Relaxed structures: Ba2CdSe2F2

One point defect at a time was put into Ba2CdSe2F2: Se vacancy; Ba vacancy; Ba interstitial. The perfect cell has 28 atoms. Its lattice was held, and the atoms relaxed.

Ba2CdSe2F2 (P-4m2), relaxed in r2SCAN+D3(BJ):
{"group": "P-4m2", "cell": {"a": 4.271, "c": 9.484}, "sites": [["Ba", "2g", 0, 0.5, 0.3383], ["Cd", "1a", 0, 0, 0], ["F", "1c", 0.5, 0.5, 0.5], ["F", "1d", 0, 0, 0.5], ["Se", "2g", 0, 0.5, 0.8283]]}

A neutral Se vacancy in Ba2CdSe2F2 (P-4m2), 28-atom cell, relaxed in r2SCAN:
27
Lattice="0 8.5803 0 -8.5803 0 0 4.2902 4.2902 9.5495" pbc="T T T"
Cd 0 4.295 0.027
Cd 0 8.576 0.027
Se -6.431 4.315 1.628
Se -2.149 4.315 1.628
Se -6.431 8.556 1.628
Se -2.149 8.556 1.628
Ba -4.29 2.145 3.163
Ba 0 2.145 3.228
Ba -4.29 6.435 3.22
Ba 0 6.435 3.237
F -4.29 4.289 4.768
F 0 4.259 4.839
F -6.421 6.435 4.78
F -2.159 6.435 4.78
F -4.29 8.582 4.768
F 0 8.612 4.839
F -2.11 10.725 4.842
F 2.11 10.725 4.842
Ba -2.163 4.344 6.315
Ba 2.163 4.344 6.315
Ba -2.163 8.527 6.315
Ba 2.163 8.527 6.315
Se -4.29 6.435 7.918
Se -4.29 10.725 7.906
Se 0 6.435 7.987
Cd 0 9.078 9.426
Cd 0 12.373 9.426

A neutral Se vacancy in Ba2CdSe2F2 (P-4m2), 28-atom cell, relaxed in PBEsol:
27
Lattice="0 8.4866 0 -8.4866 0 0 4.2433 4.2433 9.4137" pbc="T T T"
Cd 0 4.25 0.023
Cd 0 8.48 0.023
Se -6.358 4.267 1.61
Se -2.129 4.267 1.61
Se -6.358 8.463 1.61
Se -2.129 8.463 1.61
Ba -4.243 2.122 3.112
Ba 0 2.122 3.173
Ba -4.243 6.365 3.163
Ba 0 6.365 3.179
F -4.243 4.242 4.7
F -6.352 6.365 4.714
F -2.134 6.365 4.714
F -4.243 8.488 4.7
F 0 4.215 4.77
F 0 8.515 4.77
F -2.087 10.608 4.772
F 2.087 10.608 4.772
Ba -2.138 4.296 6.234
Ba 2.138 4.296 6.234
Ba -2.138 8.434 6.234
Ba 2.138 8.434 6.234
Se -4.243 6.365 7.797
Se -4.243 10.608 7.782
Se 0 6.365 7.888
Cd 0 8.963 9.287
Cd 0 12.253 9.287

A neutral Se vacancy in Ba2CdSe2F2 (P-4m2), 28-atom cell, relaxed in r2SCAN+D3(BJ):
27
Lattice="0 8.5428 0 -8.5428 0 0 4.2714 4.2714 9.4841" pbc="T T T"
Cd 0 4.276 0.025
Cd 0 8.538 0.025
Se -6.398 4.298 1.613
Se -2.145 4.298 1.613
Se -6.398 8.517 1.613
Se -2.145 8.517 1.613
Ba -4.271 2.136 3.131
Ba 0 2.136 3.193
Ba -4.271 6.407 3.202
Ba 0 6.407 3.209
F -4.271 4.267 4.74
F -4.271 8.547 4.74
F 0 4.239 4.802
F -6.396 6.407 4.752
F -2.147 6.407 4.752
F 0 8.575 4.802
F -2.099 10.678 4.805
F 2.099 10.678 4.805
Ba -2.149 4.321 6.284
Ba 2.149 4.321 6.284
Ba -2.149 8.493 6.284
Ba 2.149 8.493 6.284
Se -4.271 10.678 7.848
Se -4.271 6.407 7.861
Se 0 6.407 7.945
Cd 0 9.058 9.352
Cd 0 12.299 9.352

A neutral Ba vacancy in Ba2CdSe2F2 (P-4m2), 28-atom cell, spin-polarized, relaxed in r2SCAN:
27
Lattice="0 8.5803 0 -8.5803 0 0 4.2902 4.2902 9.5495" pbc="T T T"
Cd 0 0.086 0.056
Cd 0 4.204 0.056
Se -6.406 4.305 1.574
Se -2.175 4.305 1.574
Se -6.406 8.565 1.574
Se -2.175 8.565 1.574
Ba -4.29 6.435 3.205
Ba -4.29 2.145 3.261
Ba 0 6.435 3.272
F -4.29 4.345 4.719
F -6.382 6.435 4.72
F -2.198 6.435 4.72
F -4.29 8.526 4.719
F 0 4.519 4.929
F 0 8.351 4.929
F -6.19 10.725 4.926
F -2.39 10.725 4.926
Ba -2.136 4.273 6.209
Ba 2.136 4.273 6.209
Ba -2.136 8.598 6.209
Ba 2.136 8.598 6.209
Se -4.29 6.435 7.913
Se 0 6.435 7.946
Se 0 10.725 7.932
Se -4.29 10.725 8.059
Cd 0 4.292 9.521
Cd 0 8.579 9.521

A neutral Ba vacancy in Ba2CdSe2F2 (P-4m2), 28-atom cell, spin-polarized, relaxed in PBEsol:
27
Lattice="0 8.4866 0 -8.4866 0 0 4.2433 4.2433 9.4137" pbc="T T T"
Cd 0 0.076 0.047
Cd 0 4.168 0.047
Se -6.338 4.251 1.56
Se -2.149 4.251 1.56
Se -6.338 8.479 1.56
Se -2.149 8.479 1.56
Ba -4.243 6.365 3.15
Ba -4.243 2.122 3.214
Ba 0 6.365 3.225
F -4.243 4.297 4.653
F -6.312 6.365 4.654
F -2.174 6.365 4.654
F -4.243 8.433 4.653
F 0 4.463 4.86
F 0 8.267 4.86
F -6.133 10.608 4.853
F -2.353 10.608 4.853
Ba -2.113 4.225 6.135
Ba 2.113 4.225 6.135
Ba -2.113 8.505 6.135
Ba 2.113 8.505 6.135
Se -4.243 6.365 7.79
Se 0 6.365 7.817
Se 0 10.608 7.806
Se -4.243 10.608 7.924
Cd 0 4.244 9.384
Cd 0 8.486 9.384

A neutral Ba vacancy in Ba2CdSe2F2 (P-4m2), 28-atom cell, spin-polarized, relaxed in r2SCAN+D3(BJ):
27
Lattice="0 8.5428 0 -8.5428 0 0 4.2714 4.2714 9.4841" pbc="T T T"
Cd 0 0.092 0.055
Cd 0 4.179 0.055
Se -6.382 4.272 1.574
Se -2.161 4.272 1.574
Se -6.382 8.542 1.574
Se -2.161 8.542 1.574
Ba -4.271 2.136 3.234
Ba -4.271 6.407 3.175
Ba 0 6.407 3.237
F -4.271 4.325 4.689
F -6.356 6.407 4.688
F -2.187 6.407 4.688
F -4.271 8.489 4.689
F 0 4.487 4.881
F 0 8.327 4.881
F -6.179 10.678 4.882
F -2.364 10.678 4.882
Ba -2.124 4.252 6.173
Ba 2.124 4.252 6.173
Ba -2.124 8.562 6.173
Ba 2.124 8.562 6.173
Se -4.271 6.407 7.846
Se 0 6.407 7.883
Se 0 10.678 7.886
Se -4.271 10.678 8.004
Cd 0 4.279 9.462
Cd 0 8.535 9.462

A neutral Ba interstitial in Ba2CdSe2F2 (P-4m2), 28-atom cell, relaxed in r2SCAN:
29
Lattice="0 8.5803 0 -8.5803 0 0 4.2902 4.2902 9.5495" pbc="T T T"
Cd -0.011 0.238 0.152
Cd -0.069 4.084 0.158
Cd -6.267 6.207 0.226
Se -2.184 4.378 1.634
Se -6.442 8.612 1.719
Se -6.701 4.137 1.988
Se -1.873 8.749 2.009
Ba -4.202 2.233 3.137
Ba -4.201 6.49 3.19
Ba -0.003 6.493 3.274
Ba 0.021 2.2 3.627
F -6.145 2.198 4.728
F -4.169 4.385 4.681
F -6.312 6.543 4.663
F -4.171 8.637 4.682
F -0.037 4.522 4.848
F -2.169 6.515 4.803
F 0.101 8.516 4.817
F -2.278 2.287 4.852
Ba 2.278 4.433 6.064
Ba 2.305 8.628 6.215
Ba -2.135 4.432 6.314
Ba -2.081 8.671 6.299
Se 0.237 10.844 7.06
Se 0.089 6.754 7.761
Se -4.273 6.463 7.905
Se -4.232 10.8 8.183
Cd 0.176 8.947 9.327
Ba 0.394 12.792 9.377

A neutral Ba interstitial in Ba2CdSe2F2 (P-4m2), 28-atom cell, relaxed in PBEsol:
29
Lattice="0 8.4866 0 -8.4866 0 0 4.2433 4.2433 9.4137" pbc="T T T"
Cd -0.023 0.238 0.146
Cd -0.056 4.057 0.145
Cd -6.222 6.166 0.199
Se -2.157 4.338 1.613
Se -6.371 8.536 1.701
Se -6.6 4.091 1.954
Se -1.854 8.655 2.003
Ba -4.15 2.209 3.088
Ba -4.16 6.418 3.132
Ba 0.003 6.417 3.215
Ba 0.029 2.176 3.57
F -4.122 4.338 4.614
F -6.245 6.466 4.596
F -4.126 8.541 4.614
F -6.075 2.173 4.664
F -2.142 6.44 4.732
F -2.245 2.263 4.788
F -0.031 4.468 4.785
F 0.101 8.418 4.751
Ba 2.257 4.382 5.992
Ba 2.277 8.527 6.139
Ba -2.11 4.385 6.239
Ba -2.059 8.573 6.221
Se 0.23 10.71 6.961
Se 0.085 6.665 7.652
Se -4.226 6.399 7.778
Se -4.219 10.692 8.043
Cd 0.164 8.841 9.201
Ba 0.395 12.637 9.254

A neutral Ba interstitial in Ba2CdSe2F2 (P-4m2), 28-atom cell, relaxed in r2SCAN+D3(BJ):
29
Lattice="0 8.5428 0 -8.5428 0 0 4.2714 4.2714 9.4841" pbc="T T T"
Cd -0.015 0.245 0.152
Cd -0.063 4.073 0.151
Cd -6.249 6.196 0.212
Se -2.17 4.362 1.623
Se -6.414 8.589 1.71
Se -6.658 4.116 1.969
Se -1.864 8.711 2.007
Ba -4.183 2.224 3.102
Ba -4.185 6.459 3.159
Ba -0.001 6.46 3.246
Ba 0.025 2.191 3.601
F -4.148 4.365 4.648
F -6.286 6.51 4.631
F -4.154 8.598 4.644
F -6.112 2.187 4.698
F -2.27 2.278 4.821
F -0.034 4.501 4.822
F -2.159 6.483 4.769
F 0.102 8.473 4.786
Ba 2.274 4.411 6.035
Ba 2.297 8.586 6.179
Ba -2.127 4.412 6.284
Ba -2.078 8.632 6.259
Se 0.235 10.786 7.011
Se 0.083 6.718 7.716
Se -4.253 6.44 7.843
Se -4.234 10.76 8.117
Cd 0.169 8.907 9.267
Ba 0.401 12.726 9.316
